Relaxed structures from a DFT study of P on O's site in GeO2 (P3121)

They can include metastable forms and reference structures, such as a clean host or a free molecule. Learned potentials proposed many of the starting structures, and made any amorphous part.

A periodic cell (54 Ge and 108 O atoms), relaxed in r2SCAN:
162
Lattice="7.4813 -4.3193 -11.3487 0 8.6387 -11.3487 7.4813 4.3193 11.3487" pbc="T T T"
O 8.007 2.64 -17.547
Ge 6.349 2.366 -17.03
O 5.701 3.934 -16.554
O 6.19 1.336 -15.604
O 3.642 5.614 -15.636
O 8.669 5.646 -15.597
Ge 7.226 0 -15.119
Ge 4.697 4.293 -15.146
Ge 9.705 4.304 -15.125
O 6.175 7.269 -14.652
O 8.666 2.977 -14.619
O 11.166 7.314 -14.605
O 8.231 0.354 -13.711
O 5.705 4.653 -13.741
O 10.75 4.655 -13.748
Ge 6.365 6.209 -13.252
Ge 8.867 1.92 -13.219
Ge 11.359 6.222 -13.231
O 8.032 5.941 -12.754
O 3.053 6.021 -12.769
O 5.547 1.662 -12.738
O 8.038 2.602 -11.816
O 5.557 6.911 -11.846
O 10.52 6.867 -11.817
Ge 3.88 6.692 -11.36
Ge 6.366 2.354 -11.332
Ge 8.843 6.627 -11.343
O 8.226 8.201 -10.859
O 3.265 8.265 -10.866
O 13.184 8.251 -10.866
O 8.23 -0.377 -10.832
O 5.742 3.926 -10.848
O 10.712 3.92 -10.849
O 3.681 5.63 -9.963
O 8.693 -3.002 -9.935
O 6.169 1.297 -9.929
O 11.199 1.304 -9.932
O 8.628 5.567 -9.943
O 13.673 5.652 -9.938
Ge 4.713 4.296 -9.462
Ge 2.249 8.616 -9.463
Ge 7.218 8.587 -9.462
Ge 12.185 8.598 -9.451
Ge 7.205 -0.038 -9.433
Ge 9.695 4.259 -9.446
O 6.166 -1.38 -8.964
O 8.713 2.88 -8.965
O 3.667 2.964 -8.984
O 1.215 7.272 -8.996
O 6.177 7.258 -8.967
O 11.141 7.256 -8.972
O 3.255 8.971 -8.055
O 8.227 8.975 -8.065
O 13.205 8.955 -8.054
O 8.198 0.302 -8.013
O 10.7 4.639 -8.047
O 5.698 4.653 -8.039
Ge 6.353 -2.436 -7.558
Ge 3.857 1.917 -7.573
Ge 1.365 6.235 -7.572
Ge 6.347 6.214 -7.554
Ge 11.332 6.209 -7.564
Ge 8.856 1.862 -7.53
O 8.023 -2.685 -7.061
O 5.529 1.68 -7.077
O 3.028 5.977 -7.06
O 12.997 5.953 -7.054
O 10.516 1.594 -7.003
O 8.014 5.959 -7.05
O 5.533 -1.739 -6.157
O 10.519 -1.73 -6.16
O 3.049 2.628 -6.172
O 8.024 2.595 -6.155
O 13.009 2.638 -6.181
O 5.523 6.936 -6.168
O 10.508 6.914 -6.17
Ge 3.854 -1.951 -5.676
Ge 8.843 -1.962 -5.675
Ge 1.377 2.396 -5.675
Ge 6.348 2.365 -5.672
Ge 11.353 2.363 -5.651
Ge 3.853 6.691 -5.672
Ge 8.842 6.673 -5.662
O 3.248 -0.375 -5.179
O 8.208 -0.39 -5.2
O 5.733 3.939 -5.176
O 10.688 3.926 -5.19
O 0.756 3.966 -5.175
O 8.213 8.247 -5.19
O 3.2 8.256 -5.202
O 1.19 1.334 -4.277
O 6.157 1.301 -4.273
O 3.685 5.651 -4.255
O 6.172 9.961 -4.266
O 11.211 1.351 -4.212
O 8.666 5.631 -4.246
Ge 2.229 0.002 -3.786
Ge 7.205 -0.028 -3.791
Ge 12.225 -0.012 -3.753
Ge 4.723 4.314 -3.775
Ge 9.704 4.292 -3.769
Ge 7.216 8.629 -3.782
O 3.676 2.986 -3.29
O 8.664 2.963 -3.272
O 13.67 2.981 -3.287
O 6.18 7.296 -3.291
O 11.162 7.261 -3.308
O 8.662 11.633 -3.301
O 8.23 0.321 -2.396
O 13.271 0.34 -2.375
O 3.231 0.364 -2.378
O 5.733 4.674 -2.372
O 10.729 4.651 -2.375
O 8.237 9.002 -2.391
Ge 3.873 1.927 -1.89
Ge 8.867 1.881 -1.89
Ge 13.862 1.925 -1.883
Ge 6.371 6.241 -1.888
Ge 11.36 6.223 -1.893
Ge 8.857 10.574 -1.901
O 10.541 1.646 -1.397
O 0.574 1.702 -1.39
O 5.55 1.687 -1.413
O 3.057 5.987 -1.384
O 8.044 6 -1.402
O 5.551 10.305 -1.396
O 8.057 2.549 -0.47
O 3.068 2.624 -0.479
O 13.02 2.603 -0.485
O 5.553 6.934 -0.485
O 10.538 6.933 -0.499
O 8.038 11.269 -0.499
Ge 6.376 2.342 0.004
Ge 1.393 2.384 0.017
Ge 11.348 2.353 0.006
Ge 3.885 6.682 0.015
Ge 8.866 6.698 -0.003
Ge 6.37 11.015 -0.002
O 5.769 3.915 0.508
O 10.715 3.922 0.493
O 8.233 8.266 0.484
O 6.163 1.265 1.387
O 11.15 1.296 1.409
O 8.674 5.638 1.397
Ge 4.752 4.287 1.903
Ge 9.701 4.293 1.89
Ge 7.218 8.626 1.884
O 3.694 2.967 2.388
O 8.639 2.979 2.382
O 6.176 7.291 2.364
O 5.754 4.667 3.306
O 10.703 4.666 3.297
O 8.213 8.985 3.298
Ge 3.871 1.906 3.789
Ge 8.839 1.91 3.775
Ge 6.361 6.25 3.78
O 5.547 1.683 4.275
O 10.522 1.695 4.256
O 8.033 6.028 4.274
O 8.037 2.598 5.19
Ge 6.361 2.378 5.679
O 5.718 3.942 6.167

A periodic cell (54 Ge, 107 O and 1 P atoms, charge +4, atomic moments summing to 0.7 μB), relaxed in r2SCAN:
162
Lattice="7.4813 -4.3193 -11.3487 0 8.6387 -11.3487 7.4813 4.3193 11.3487" pbc="T T T"
O 7.911 5.813 -18.193
Ge 6.249 5.325 -17.957
O 7.977 2.686 -17.569
Ge 6.368 2.284 -17.023
O 5.788 4.038 -16.623
O 6.209 1.411 -15.518
O 8.703 5.714 -15.506
Ge 9.717 4.333 -15.077
Ge 4.704 4.399 -15.083
Ge 7.233 0.036 -15.047
O 8.645 3.02 -14.584
O 11.173 7.294 -14.628
O 6.182 7.355 -14.646
O 5.794 4.742 -13.765
O 8.253 0.385 -13.657
O 10.764 4.656 -13.7
Ge 8.878 1.969 -13.186
Ge 11.38 6.234 -13.225
Ge 6.37 6.331 -13.218
O 3.051 6.071 -12.793
O 8.023 6.025 -12.728
O 5.547 1.628 -12.591
O 10.558 6.943 -11.827
O 5.507 7.033 -11.848
O 8.051 2.621 -11.747
Ge 8.879 6.727 -11.354
Ge 3.818 6.82 -11.394
Ge 6.365 2.522 -11.329
O 8.028 -0.584 -10.886
O 10.762 3.958 -10.885
O 5.69 4.062 -10.872
O 8.237 8.291 -10.877
O 3.124 8.376 -10.914
O 13.218 8.223 -10.798
O 8.56 -2.916 -10.116
O 11.225 1.32 -9.951
O 8.671 5.656 -9.961
O 3.616 5.783 -9.969
Ge 6.901 -1.604 -9.893
O 13.65 5.612 -9.933
O 6.137 1.551 -9.746
Ge 9.733 4.339 -9.516
Ge 4.664 4.473 -9.478
Ge 7.184 8.62 -9.496
Ge 2.111 8.667 -9.501
Ge 12.194 8.49 -9.393
O 8.684 2.998 -9.009
O 3.635 3.094 -9.04
O 6.142 7.287 -9.007
O 1.067 7.356 -9.001
O 11.098 7.216 -8.924
P 6.366 0.817 -8.437
O 5.683 4.713 -8.063
O 13.325 8.788 -8.059
O 8.169 8.965 -8.071
O 3.065 9.08 -8.088
O 10.67 4.599 -8.033
O 7.808 0.713 -7.938
Ge 3.666 2.034 -7.664
Ge 1.342 6.285 -7.617
Ge 6.34 6.283 -7.566
Ge 8.93 2.129 -7.521
Ge 11.275 6.16 -7.509
O 5.562 1.709 -7.265
O 8 6.003 -7.057
O 3.012 6.083 -7.119
O 10.502 1.612 -7.012
O 12.957 5.936 -7.017
O 10.45 -1.603 -6.285
O 3.056 2.649 -6.158
O 13.053 2.567 -6.163
O 8.043 2.825 -6.163
O 5.507 6.984 -6.175
O 5.41 -1.849 -6.148
O 10.502 6.925 -6.13
Ge 3.7 -1.919 -5.653
Ge 8.812 6.715 -5.657
Ge 3.825 6.777 -5.707
Ge 8.879 -1.949 -5.615
Ge 11.394 2.349 -5.64
Ge 1.35 2.441 -5.649
Ge 6.428 2.486 -5.617
O 5.62 3.981 -5.301
O 8.176 -0.372 -5.247
O 3.167 -0.317 -5.218
O 10.745 3.933 -5.218
O 0.695 4.001 -5.154
O 3.154 8.321 -5.202
O 8.208 8.293 -5.192
O 6.161 1.305 -4.371
O 8.675 5.634 -4.265
O 3.62 5.696 -4.317
O 6.15 9.994 -4.277
O 11.074 9.955 -4.253
O 11.192 1.336 -4.216
O 1.197 1.415 -4.233
Ge 7.256 0.016 -3.793
Ge 12.219 -0.025 -3.767
Ge 2.225 0.067 -3.757
Ge 9.755 4.328 -3.802
Ge 4.687 4.398 -3.828
Ge 7.195 8.668 -3.79
O 3.731 2.994 -3.372
O 8.747 2.967 -3.308
O 11.336 7.249 -3.345
O 6.176 7.318 -3.316
O 8.664 11.696 -3.288
O 13.619 3.077 -3.155
O 5.751 4.7 -2.461
O 3.342 0.393 -2.426
O 8.305 0.369 -2.428
O 13.252 0.352 -2.369
O 10.783 4.676 -2.405
O 8.236 9.029 -2.407
Ge 4.044 1.946 -1.992
Ge 8.963 1.919 -1.906
Ge 13.95 1.88 -1.909
Ge 11.397 6.233 -1.884
Ge 6.394 6.256 -1.925
Ge 8.842 10.6 -1.911
O 0.693 1.647 -1.542
O 5.711 1.728 -1.496
O 10.646 1.637 -1.392
O 3.06 6.004 -1.369
O 8.065 5.998 -1.436
O 5.577 10.331 -1.407
O 3.231 2.676 -0.571
O 8.171 2.6 -0.481
O 5.595 6.934 -0.505
O 10.542 6.979 -0.54
O 8.047 11.275 -0.482
O 13.2 2.387 -0.288
Ge 1.555 2.447 -0.225
Ge 6.474 2.397 -0.034
Ge 3.932 6.705 0.004
Ge 8.871 6.709 -0.039
Ge 6.384 10.984 0.015
Ge 11.398 2.256 0.059
O 5.829 3.963 0.446
O 10.888 3.875 0.514
O 8.249 8.26 0.498
O 6.183 1.338 1.349
O 8.755 5.62 1.354
O 11.303 1.321 1.547
Ge 4.797 4.299 1.843
Ge 9.749 4.257 1.819
Ge 7.218 8.602 1.89
O 8.715 2.945 2.333
O 3.709 2.982 2.289
O 6.199 7.256 2.378
O 10.813 4.714 3.192
O 5.774 4.629 3.284
O 8.21 9.018 3.301
Ge 3.838 1.959 3.72
Ge 8.787 1.892 3.757
Ge 6.394 6.2 3.776
O 10.446 1.642 4.297
O 5.474 1.652 4.269
O 8.089 6.048 4.268
O 7.975 2.641 5.127
Ge 6.314 2.383 5.646
O 5.704 3.959 6.146

A periodic cell (24 Ge, 47 O and 1 P atoms, charge -1), relaxed in r2SCAN:
72
Lattice="-4.9875 -8.6387 0 -9.9751 0 0 0 0 -11.3487" pbc="T T T"
Ge -8.596 -6.315 -11.28
Ge -3.619 -6.151 -11.336
Ge -11.074 -1.907 -11.347
O -6.774 -0.248 -10.965
O -9.359 -4.758 -10.895
O -4.148 -4.54 -10.874
O -1.673 -0.326 -10.828
O -8.947 -7.556 -10.047
O -11.286 -2.961 -9.95
O -13.727 -7.207 -9.917
O -6.113 -2.73 -9.936
Ge -12.701 -8.575 -9.501
Ge -10.275 -4.311 -9.46
Ge -5.276 -4.254 -9.489
Ge -2.736 -0.042 -9.425
P -6.975 -5.546 -9.101
O -3.717 -1.45 -9.037
O -8.764 -1.266 -9.005
O -11.296 -5.639 -8.926
O -11.66 -8.288 -8.099
O -4.22 -3.996 -8.063
O -9.344 -3.856 -8.035
O -6.798 -8.462 -7.927
Ge -11.064 -6.723 -7.553
Ge -3.579 -2.438 -7.587
Ge -8.602 -2.327 -7.6
Ge -6.14 -6.822 -7.536
O -9.386 -6.938 -7.065
O -6.939 -2.606 -7.098
O -4.44 -7.074 -7.05
O -1.935 -2.711 -7.017
O -9.406 -1.665 -6.172
O -4.424 -1.675 -6.223
O -11.909 -6.095 -6.141
O -6.842 -6.293 -5.954
Ge -13.601 -6.307 -5.693
Ge -11.069 -1.953 -5.672
Ge -6.085 -1.932 -5.712
Ge -8.557 -6.32 -5.625
O -9.171 -4.73 -5.171
O -4.179 -4.701 -5.215
O -6.727 -0.375 -5.195
O -1.704 -0.39 -5.161
O -11.208 -3.006 -4.256
O -6.246 -3.003 -4.313
O -8.845 -7.382 -4.234
O -13.762 -7.311 -4.242
Ge -10.182 -4.348 -3.774
Ge -5.199 -4.332 -3.824
Ge -7.735 -0.015 -3.789
Ge -2.742 -0.028 -3.786
O -6.21 -5.686 -3.362
O -3.73 -1.419 -3.371
O -11.232 -5.671 -3.29
O -8.762 -1.359 -3.301
O -11.723 -8.283 -2.386
O -6.72 -8.291 -2.385
O -9.168 -3.977 -2.376
O -4.223 -3.971 -2.391
Ge -11.077 -6.723 -1.874
Ge -6.111 -6.701 -1.925
Ge -8.557 -2.402 -1.886
Ge -3.575 -2.404 -1.916
O -9.436 -7.005 -1.352
O -6.876 -2.586 -1.405
O -1.909 -2.621 -1.399
O -4.478 -6.932 -1.323
O -7.058 -5.887 -0.694
O -4.388 -1.558 -0.607
O -11.932 -5.97 -0.53
O -9.392 -1.718 -0.489
Ge -6.04 -1.794 -0.054

A periodic cell (24 Ge, 47 O and 1 P atoms, charge +1), relaxed in r2SCAN:
72
Lattice="-4.9875 -8.6387 0 -9.9751 0 0 0 0 -11.3487" pbc="T T T"
Ge -8.612 -6.301 -11.288
O -4.337 -4.725 -11.137
O -1.768 -0.374 -10.865
O -6.712 -0.27 -10.851
O -9.175 -4.705 -10.845
O -6.553 -3.068 -10.45
Ge -5.956 -4.731 -10.407
O -13.685 -7.178 -9.896
O -11.263 -2.98 -9.945
O -8.609 -7.25 -9.814
Ge -10.207 -4.292 -9.455
Ge -12.698 -8.571 -9.425
Ge -2.687 -0.06 -9.387
O -11.213 -5.64 -8.959
O -3.793 -1.368 -8.956
O -8.832 -1.214 -8.987
O -6.585 -8.347 -8.052
P -5.958 -4.615 -8.111
O -4.457 -4.007 -8.1
O -9.134 -3.896 -8.111
O -11.652 -8.244 -8.044
Ge -3.719 -2.438 -7.56
Ge -8.66 -2.278 -7.589
Ge -11.029 -6.679 -7.538
Ge -5.902 -6.834 -7.395
O -9.354 -6.943 -7.071
O -2.059 -2.748 -7.076
O -6.957 -2.325 -7.133
O -4.28 -7.288 -6.828
O -9.529 -1.758 -6.162
O -4.478 -1.706 -6.151
O -11.848 -5.957 -6.143
O -6.834 -6.372 -5.916
Ge -1.225 -2.018 -5.682
Ge -13.484 -6.301 -5.584
Ge -8.553 -6.342 -5.614
Ge -6.16 -1.824 -5.64
O -4.331 -4.754 -5.296
O -9.136 -4.724 -5.207
O -1.808 -0.446 -5.163
O -6.764 -0.281 -5.078
O -6.374 -3.051 -4.391
O -11.327 -3.102 -4.298
O -8.874 -7.363 -4.205
O -13.665 -7.139 -4.045
Ge -5.269 -4.313 -3.858
Ge -10.2 -4.37 -3.846
Ge -2.779 -0.013 -3.756
Ge -12.756 -8.595 -3.657
O -11.187 -5.734 -3.336
O -3.805 -1.359 -3.306
O -8.941 -1.22 -3.313
O -6.31 -5.587 -3.196
O -4.217 -3.966 -2.485
O -9.24 -3.957 -2.418
O -11.689 -8.3 -2.274
O -6.771 -8.235 -2.339
Ge -8.676 -2.355 -1.981
Ge -11.003 -6.726 -1.904
Ge -6.013 -6.722 -1.901
Ge -3.609 -2.415 -1.913
O -6.938 -2.388 -1.713
O -9.333 -6.999 -1.367
O -1.941 -2.641 -1.403
O -4.405 -7.112 -1.33
O -4.457 -1.662 -0.558
O -11.822 -5.97 -0.522
O -9.408 -1.742 -0.495
O -6.858 -5.948 -0.394
Ge -6.181 -1.777 -0.238
Ge -13.482 -6.266 -0.046
Ge -11.09 -1.934 -0.013

A periodic cell (24 Ge, 47 O and 1 P atoms, charge +3), relaxed in r2SCAN:
72
Lattice="-4.9875 -8.6387 0 -9.9751 0 0 0 0 -11.3487" pbc="T T T"
Ge -10.957 -1.945 -11.346
O -9.178 -4.712 -10.858
O -4.369 -4.736 -10.936
O -1.616 -0.357 -10.876
O -6.61 -0.281 -10.936
O -6.396 -3.007 -10.272
Ge -5.994 -4.747 -10.163
O -13.738 -7.301 -9.972
O -8.584 -7.247 -9.874
O -11.166 -2.948 -9.899
Ge -7.701 -0.01 -9.578
Ge -10.221 -4.367 -9.476
Ge -2.703 -0.076 -9.533
O -8.721 -1.376 -9.097
O -3.785 -1.424 -9.133
O -11.297 -5.67 -9.018
O -11.78 -8.334 -8.089
O -9.12 -4.022 -8.098
O -1.843 -0.02 -7.964
O -4.551 -3.705 -7.862
Ge -8.617 -2.396 -7.699
Ge -11.209 -6.743 -7.618
P -5.969 -4.231 -7.574
Ge -3.578 -2.192 -7.58
O -9.559 -6.979 -7.063
O -6.826 -2.689 -7.146
O -2.026 -2.752 -6.984
O -4.615 -7.139 -6.9
Ge -6.251 -7.692 -6.647
O -12.062 -5.974 -6.273
O -9.42 -1.701 -6.291
O -4.422 -1.388 -6.248
O -7.105 -6.292 -6.053
Ge -11.037 -2.058 -5.679
Ge -8.831 -6.297 -5.63
Ge -3.679 -6.274 -5.634
Ge -6.027 -1.735 -5.649
O -4.427 -4.708 -5.285
O -6.898 -0.284 -5.278
O -1.615 -0.32 -5.266
O -9.294 -4.669 -5.187
O -6.253 -2.893 -4.364
O -8.943 -7.425 -4.267
O -13.825 -7.246 -4.177
O -11.227 -2.937 -4.196
Ge -12.787 -8.608 -3.757
Ge -7.735 -8.578 -3.758
Ge -5.249 -4.23 -3.779
Ge -10.213 -4.31 -3.705
O -3.575 -1.43 -3.423
O -8.832 -1.327 -3.353
O -11.232 -5.678 -3.308
O -6.323 -5.516 -3.233
O -4.137 -3.942 -2.453
O -11.682 -8.297 -2.422
O -6.703 -8.166 -2.411
O -9.143 -3.972 -2.361
Ge -11.066 -6.735 -1.898
Ge -6.015 -6.622 -1.9
Ge -8.535 -2.369 -1.947
Ge -3.465 -2.396 -1.927
O -6.809 -2.504 -1.636
O -9.375 -7.003 -1.41
O -4.38 -6.971 -1.411
O -1.814 -2.655 -1.389
O -4.336 -1.592 -0.622
O -11.854 -5.986 -0.505
O -9.289 -1.702 -0.496
O -6.873 -5.924 -0.428
Ge -6.028 -1.836 -0.191
Ge -8.607 -6.289 -0.01
Ge -13.526 -6.235 -0.017

A periodic cell (24 Ge, 47 O and 1 P atoms, charge +3), relaxed in r2SCAN:
72
Lattice="-4.9875 -8.6387 0 -9.9751 0 0 0 0 -11.3487" pbc="T T T"
Ge -8.625 -6.288 -11.295
Ge -11.011 -1.92 -11.311
O -6.825 -0.097 -11.117
O -4.58 -5.206 -10.83
O -9.154 -4.692 -10.824
O -1.625 -0.328 -10.818
P -5.804 -5.875 -10.145
O -11.301 -3.025 -9.954
O -13.625 -7.394 -9.859
O -8.573 -7.233 -9.817
O -6.375 -2.197 -9.81
Ge -10.288 -4.376 -9.483
Ge -7.632 -0.212 -9.512
Ge -2.665 -0.055 -9.422
O -11.27 -5.777 -9.09
O -3.749 -1.369 -9.053
O -8.907 -1.314 -8.972
Ge -6.203 -3.69 -8.809
O -11.627 -8.444 -8.105
O -9.267 -3.996 -8.074
O -4.578 -3.827 -8.08
O -6.642 -8.534 -7.983
Ge -11.148 -6.814 -7.651
Ge -8.793 -2.376 -7.584
Ge -3.687 -2.383 -7.616
O -7.034 -2.707 -7.191
O -9.487 -6.951 -7.074
O -2.06 -2.719 -7.008
O -4.536 -7.154 -6.786
Ge -6.216 -7.558 -6.626
O -11.971 -6.033 -6.296
O -4.514 -1.584 -6.264
O -7.053 -6.09 -6.169
O -9.546 -1.662 -6.171
Ge -8.774 -6.139 -5.697
Ge -1.228 -1.971 -5.66
Ge -6.149 -1.922 -5.746
Ge -13.549 -6.257 -5.581
O -6.922 -0.415 -5.306
O -1.72 -0.207 -5.262
O -4.214 -4.67 -5.176
O -9.291 -4.529 -5.236
O -6.301 -2.987 -4.352
O -8.871 -7.191 -4.258
O -11.309 -2.861 -4.164
O -13.688 -7.235 -4.112
Ge -7.791 -8.461 -3.755
Ge -10.217 -4.2 -3.752
Ge -5.186 -4.224 -3.771
Ge -7.706 -0.014 -3.764
O -11.199 -5.608 -3.367
O -3.662 -1.295 -3.402
O -6.208 -5.554 -3.175
O -8.752 -1.308 -3.215
O -11.509 -8.287 -2.492
O -6.737 -8.165 -2.381
O -9.176 -3.944 -2.359
O -4.189 -3.841 -2.371
Ge -10.976 -6.684 -1.998
Ge -5.905 -6.701 -1.9
Ge -3.495 -2.286 -1.931
Ge -8.533 -2.388 -1.837
O -4.32 -7.185 -1.358
O -9.311 -6.952 -1.407
O -6.844 -2.637 -1.367
O -1.845 -2.543 -1.404
O -11.829 -5.921 -0.615
O -4.347 -1.532 -0.566
O -9.316 -1.742 -0.394
O -6.796 -6.033 -0.313
Ge -6.04 -1.654 -0.144
Ge -13.338 -6.539 -0.006

A periodic cell (24 Ge, 47 O and 1 P atoms, charge +3), relaxed in r2SCAN:
72
Lattice="-4.9875 -8.6387 0 -9.9751 0 0 0 0 -11.3487" pbc="T T T"
Ge -13.472 -6.167 -11.286
Ge -6.201 -1.941 -11.343
O -1.901 -0.531 -10.917
O -9.134 -4.726 -10.782
O -3.984 -4.557 -10.745
O -6.625 -0.353 -10.743
O -6.384 -3.164 -10.075
Ge -3.428 -0.796 -10.111
O -8.846 -7.476 -9.981
O -11.182 -2.966 -9.964
O -13.729 -7.238 -9.898
Ge -12.728 -8.596 -9.415
Ge -10.176 -4.282 -9.421
Ge -4.973 -3.998 -9.414
O -4.011 -2.217 -9.171
O -8.766 -1.305 -8.971
O -11.236 -5.606 -8.94
P -8.066 -7.289 -8.455
O -2.962 -0.186 -8.331
O -11.626 -8.256 -8.053
O -9.107 -3.96 -8.058
Ge -5.736 -5.779 -7.735
O -4.335 -4.071 -7.696
Ge -8.534 -2.361 -7.568
Ge -11.142 -6.659 -7.546
Ge -3.56 -2.472 -7.373
O -9.239 -6.82 -7.286
O -1.856 -2.627 -7.065
O -6.835 -2.534 -7.134
O -4.435 -6.772 -7.014
O -6.777 -5.627 -6.246
O -9.342 -1.689 -6.157
O -4.407 -1.539 -6.17
O -11.819 -6.019 -6.079
Ge -8.36 -6.019 -5.659
Ge -6.09 -1.846 -5.682
Ge -13.536 -6.194 -5.579
Ge -11 -1.922 -5.642
O -9.299 -4.618 -5.25
O -1.721 -0.353 -5.256
O -6.717 -0.281 -5.2
O -4.062 -4.592 -5.018
O -8.637 -7.211 -4.418
O -6.265 -2.933 -4.308
O -13.774 -7.276 -4.218
O -11.258 -2.951 -4.231
Ge -12.725 -8.619 -3.788
Ge -7.626 -8.545 -3.823
Ge -10.247 -4.315 -3.766
Ge -5.198 -4.2 -3.716
O -8.779 -1.341 -3.373
O -11.251 -5.671 -3.285
O -6.255 -5.526 -3.228
O -3.766 -1.126 -3.202
O -6.606 -8.194 -2.426
O -9.182 -3.976 -2.384
O -11.748 -8.299 -2.345
O -4.336 -3.737 -2.235
Ge -8.541 -2.383 -1.985
Ge -11.094 -6.738 -1.891
Ge -6.005 -6.634 -1.875
Ge -3.525 -2.238 -1.871
O -6.842 -2.537 -1.499
O -9.401 -7.04 -1.409
O -4.337 -6.783 -1.357
O -1.892 -2.662 -1.411
O -9.303 -1.688 -0.528
O -6.874 -6.122 -0.397
O -11.787 -6.035 -0.426
O -4.389 -1.542 -0.307
Ge -8.587 -6.229 -0.101
Ge -10.958 -1.981 -0.059

A periodic cell (24 Ge, 47 O and 1 P atoms, charge +5), relaxed in r2SCAN:
72
Lattice="-4.9875 -8.6387 0 -9.9751 0 0 0 0 -11.3487" pbc="T T T"
Ge -8.709 -6.345 -11.337
Ge -10.977 -2.01 -11.318
O -6.937 -0.095 -11
O -1.682 -0.427 -10.895
O -9.22 -4.747 -10.844
O -4.163 -4.555 -10.813
O -6.231 -2.613 -9.981
O -8.833 -7.441 -9.914
Ge -4.551 -3.126 -9.877
O -11.267 -3.038 -9.919
O -13.953 -7.335 -9.532
Ge -2.728 -0.08 -9.548
Ge -10.227 -4.386 -9.442
Ge -7.738 -0.078 -9.429
O -11.245 -5.772 -9.06
O -3.622 -1.562 -8.987
O -8.749 -1.449 -9.042
P -5.047 -6.616 -8.757
O -6.491 -8.123 -8.261
O -4.283 -3.884 -8.261
O -11.712 -8.371 -8.046
O -9.26 -4.019 -8.002
Ge -11.046 -6.789 -7.649
Ge -8.542 -2.468 -7.601
Ge -3.583 -2.54 -7.373
O -9.416 -7.027 -7.042
O -4.662 -7.016 -7.046
O -6.91 -2.695 -7.007
O -1.892 -2.722 -7.015
Ge -6.304 -7.71 -6.518
O -11.971 -5.983 -6.351
O -9.435 -1.568 -6.309
O -4.406 -1.655 -6.123
O -7.012 -6.228 -5.985
Ge -10.954 -2.106 -5.652
Ge -6.107 -1.909 -5.653
Ge -13.506 -6.252 -5.627
Ge -8.762 -6.225 -5.622
O -1.734 -0.378 -5.32
O -4.22 -4.711 -5.15
O -9.307 -4.623 -5.201
O -6.742 -0.34 -5.196
O -13.938 -7.458 -4.439
O -8.924 -7.345 -4.245
O -11.289 -2.945 -4.168
O -6.171 -2.918 -4.194
Ge -7.829 -8.592 -3.752
Ge -5.285 -4.35 -3.774
Ge -7.826 -0.08 -3.829
Ge -10.291 -4.364 -3.742
O -11.306 -5.772 -3.466
O -8.855 -1.451 -3.431
O -3.792 -1.358 -3.285
O -6.394 -5.577 -3.234
O -6.651 -8.309 -2.499
O -11.896 -8.296 -2.383
O -9.277 -4.056 -2.341
O -4.149 -3.997 -2.286
Ge -11.146 -6.756 -1.981
Ge -8.634 -2.457 -1.991
Ge -6.194 -6.713 -1.883
Ge -3.562 -2.299 -1.828
O -4.478 -6.73 -1.468
O -6.92 -2.559 -1.537
O -9.538 -7.106 -1.359
O -1.959 -2.705 -1.306
Ge -3.64 -5.293 -0.945
O -11.942 -5.723 -0.77
O -9.354 -1.736 -0.545
O -7.006 -6.208 -0.42
O -4.499 -1.842 -0.354
Ge -6.341 -1.681 -0.149
